Relaxed structures: Sr2GaTaO6

One point defect at a time was put into Sr2GaTaO6: O vacancy (4-fold site); O vacancy (6-fold site). The perfect cell has 30 atoms. Its lattice was held, and the atoms relaxed.

A neutral O vacancy (4-fold site) in Sr2GaTaO6 (I4/m), 30-atom cell, relaxed in PBEsol (VASP):
29
Lattice="0 -3.9239 3.9239 0 -3.9239 -3.9239 11.9028 0 3.9239" pbc="T T T"
O 3.968 -3.985 -1.98
O 3.968 -1.866 -0.246
Ta 0.001 -3.945 -0.001
O 1.964 -3.917 -0.006
O 5.971 -3.917 -0.006
Ta 7.934 -3.945 -0.001
O 9.919 -3.903 0.007
Ga 3.968 -4.434 0.058
O 0.035 -1.947 0.228
Sr 9.919 -5.887 1.949
Sr 1.969 -2.009 1.909
Sr 5.967 -2.009 1.909
Sr 9.919 -1.963 1.949
Sr 1.958 -5.973 2.047
Sr 5.977 -5.973 2.047
O 0.006 -4.172 1.963
O 7.929 -4.172 1.963
O 11.89 -3.669 1.956
O 3.968 -3.552 1.981
O 11.865 -5.882 3.649
O 7.973 -1.958 3.649
Ga 11.895 -7.835 3.921
Ta 3.968 -3.953 3.906
Ga 7.943 -3.911 3.921
O 9.919 -3.903 3.931
O 2.001 -3.769 3.931
O 5.935 -3.769 3.931
O 7.9 -5.871 4.152
O 7.948 -3.669 5.879

A neutral O vacancy (6-fold site) in Sr2GaTaO6 (I4/m), 30-atom cell, relaxed in PBEsol (VASP):
29
Lattice="0 -3.9239 3.9239 0 -3.9239 -3.9239 11.9028 0 3.9239" pbc="T T T"
O 3.861 -4.144 -1.986
O 0.018 -3.678 -1.961
O 0.018 -5.885 -0.246
O 3.861 -1.938 -0.22
Ta 0.027 -3.924 0
O 1.988 -3.924 0
Ga 3.937 -3.924 0
O 5.871 -3.924 0
Ta 7.962 -3.924 0
O 9.852 -3.924 0
O 3.861 -5.91 0.22
O 0.018 -1.963 0.246
Sr 1.976 -5.886 1.962
Sr 5.988 -5.886 1.962
Sr 9.995 -5.886 1.962
O 0.018 -4.17 1.961
O 7.871 -4.174 1.972
O 3.861 -3.704 1.986
Sr 1.976 -1.962 1.962
Sr 5.988 -1.962 1.962
Sr 9.995 -1.962 1.962
O 7.871 -1.972 3.674
Ga 0.49 -3.924 3.924
Ta 3.998 -3.924 3.924
O 5.904 -3.924 3.924
Ga 7.974 -3.924 3.924
O 9.925 -3.924 3.924
O 7.871 -5.876 4.174
O 7.871 -3.674 5.876
